Relaxed structures: ZnHfF6

In ZnHfF6, every Zn atom was replaced by Cd or Hg. Each began in the structure of ZnHfF6, and the atoms and the lattice relaxed within its symmetry.

ZnHfF6 (Fm-3m), relaxed in HSE06 (VASP):
{"group": "Fm-3m", "cell": {"a": 8.048}, "sites": [["F", "24e", 0, 0, 0.2529], ["Hf", "4b", 0, 0, 0.5], ["Zn", "4a", 0, 0, 0]]}

ZnHfF6 (Fm-3m), relaxed in PBEsol (Quantum ESPRESSO):
{"group": "Fm-3m", "cell": {"a": 8.026}, "sites": [["F", "24e", 0, 0, 0.2516], ["Hf", "4b", 0, 0, 0.5], ["Zn", "4a", 0, 0, 0]]}

ZnHfF6 (Fm-3m), relaxed in r2SCAN (VASP):
{"group": "Fm-3m", "cell": {"a": 8.009}, "sites": [["F", "24e", 0, 0, 0.2518], ["Hf", "4b", 0, 0, 0.5], ["Zn", "4a", 0, 0, 0]]}

CdHfF6 (Fm-3m), relaxed in HSE06 (VASP):
{"group": "Fm-3m", "cell": {"a": 8.454}, "sites": [["Cd", "4a", 0, 0, 0], ["F", "24e", 0, 0, 0.2647], ["Hf", "4b", 0, 0, 0.5]]}

HgHfF6 (Fm-3m), relaxed in PBEsol (Quantum ESPRESSO):
{"group": "Fm-3m", "cell": {"a": 8.569}, "sites": [["F", "24e", 0, 0, 0.2673], ["Hf", "4b", 0, 0, 0.5], ["Hg", "4a", 0, 0, 0]]}

HgHfF6 (Fm-3m), relaxed in r2SCAN (VASP):
{"group": "Fm-3m", "cell": {"a": 8.568}, "sites": [["F", "24e", 0, 0, 0.2679], ["Hf", "4b", 0, 0, 0.5], ["Hg", "4a", 0, 0, 0]]}

CdHfF6 (Fm-3m), held on the lattice of ZnHfF6, relaxed in HSE06 (VASP):
{"group": "Fm-3m", "cell": {"a": 8.049}, "sites": [["Cd", "4a", 0, 0, 0], ["F", "24e", 0, 0, 0.26], ["Hf", "4b", 0, 0, 0.5]]}

CdHfF6 (Fm-3m), held on the lattice of ZnHfF6, relaxed in PBEsol (Quantum ESPRESSO):
{"group": "Fm-3m", "cell": {"a": 8.026}, "sites": [["Cd", "4a", 0, 0, 0], ["F", "24e", 0, 0, 0.259], ["Hf", "4b", 0, 0, 0.5]]}

CdHfF6 (Fm-3m), held on the lattice of ZnHfF6, relaxed in r2SCAN (VASP):
{"group": "Fm-3m", "cell": {"a": 8.011}, "sites": [["Cd", "4a", 0, 0, 0], ["F", "24e", 0, 0, 0.2595], ["Hf", "4b", 0, 0, 0.5]]}
